Relaxed structures: LaCu2Sn2

Films of LaCu2Sn2 with (100) faces were cut to different thicknesses. Each has the bulk's composition, and bare surfaces. The in-plane lattice was held at the bulk's, and all atoms relaxed.

LaCu2Sn2 (P4/nmm), relaxed in PBEsol (VASP):
{"group": "P4/nmm", "origin": 2, "cell": {"a": 4.451, "c": 10.526}, "sites": [["Cu", "2a", 0.25, 0.75, 0], ["Cu", "2c", 0.25, 0.25, 0.6349], ["La", "2c", 0.25, 0.25, 0.2399], ["Sn", "2b", 0.25, 0.75, 0.5], ["Sn", "2c", 0.25, 0.25, 0.8745]]}

The (100) surface of LaCu2Sn2 (P4/nmm), 4.5 Å film, relaxed in PBEsol (VASP):
10
Lattice="4.4508 0 0 0 10.5265 0 0 0 15.2254" pbc="T T F"
Sn 2.225 1.113 6.076
Sn 0 5.288 6.454
Cu 2.225 3.678 6.682
Cu 0 10.469 6.759
La 2.225 8.067 6.908
La 0 2.46 8.317
Cu 2.225 0.058 8.467
Cu 0 6.848 8.544
Sn 2.225 5.238 8.771
Sn 0 9.413 9.15

The (100) surface of LaCu2Sn2 (P4/nmm), 6.7 Å film, relaxed in PBEsol (VASP):
15
Lattice="4.4508 0 0 0 10.5265 0 0 0 17.4508" pbc="T T F"
Sn 0 5.361 6.243
Sn 2.225 1.31 6.458
Cu 2.225 3.909 6.559
La 2.225 7.901 6.61
Cu 0 0.072 6.719
La 0 2.655 8.725
Sn 2.225 5.265 8.725
Cu 0 6.522 8.725
Sn 0 9.04 8.725
Cu 2.225 10.473 8.725
Cu 0 0.072 10.732
La 2.225 7.901 10.841
Cu 2.225 3.909 10.892
Sn 2.225 1.31 10.992
Sn 0 5.361 11.208

The (100) surface of LaCu2Sn2 (P4/nmm), 8.9 Å film, relaxed in PBEsol (VASP):
20
Lattice="4.4508 0 0 0 10.5265 0 0 0 19.6762" pbc="T T F"
Sn 2.225 1.168 6.152
Sn 0 5.32 6.364
Cu 2.225 3.732 6.564
La 2.225 8.066 6.717
Cu 0 0.004 6.796
Cu 2.225 0 8.513
La 0 2.538 8.574
Sn 2.225 5.276 8.633
Cu 0 6.635 8.756
Sn 0 9.168 8.943
Sn 2.225 1.358 10.733
Cu 2.225 3.891 10.92
Sn 0 5.25 11.044
La 2.225 7.988 11.102
Cu 0 0 11.163
Cu 2.225 10.523 12.88
La 0 2.46 12.96
Cu 0 6.794 13.112
Sn 2.225 5.207 13.312
Sn 0 9.359 13.524
